Computed properties of HfCuSn (P-62m)

HfCuSn was modelled from HfCuSn (P63mc) by relaxing it anew from a structure of space group P-62m.

Method
Structure relaxed by r2SCAN in the program VASP. Relaxed separately: the machine-learned potential PET-OMat-S.

Computing times, on virtual CPUs of a shared Intel Xeon server
Method | k-points | One run
r2SCAN (VASP) | 6×6×8 | not given
r2SCAN (GPAW) | 6×6×8 | 10 min on 8 CPUs
OFR2 (VASP) | 6×6×8 | not given
PET-OMat-S | n/a | under 1 s on 1 CPU
One run is the wall time to compute the 9-atom cell from scratch, at fixed geometry with those k-points, plus any analysis of its bands, orbitals and charges, which differs between methods.

The density of states is a broadened average over interpolated bands, and can be 20% or more from the value at the Fermi level itself. A review of the runs doubts the density of states, as the k-mesh, or the interpolation on it, may be too coarse.

Structure
data_HfCuSn
_symmetry_space_group_name_H-M 'P-62m'
_symmetry_Int_Tables_number 189
_cell_length_a 6.479
_cell_length_b 6.479
_cell_length_c 4.562
_cell_angle_alpha 90
_cell_angle_beta 90
_cell_angle_gamma 120
loop_
_atom_site_label
_atom_site_fract_x
_atom_site_fract_y
_atom_site_fract_z
Cu1 0 0.7733 0.5
Sn1 0 0 0
Sn2 0.3333 0.6667 0.5
Hf1 0 0.4874 0

Properties
Property | r2SCAN | PET-OMat-S
Formation energy (eV/atom) | −0.235 | −0.211
Volume per atom (Å³) | 18.42 | 18.73
Bulk modulus (GPa) | n/a | 110
Density of states at E_F (states/eV per atom) | 0.42 | n/a

It has no band gap in r2SCAN, and the states at the Fermi level are mainly Hf d.

Experiment
A sample of this composition has been made, with a cell that fits P63mc (Romaka et al., 2024).

Stability
At 0 K, PET-OMat-S finds a vibration that is very soft or unstable. In r2SCAN another structure, of space group P63mc, lies 57 meV/atom lower.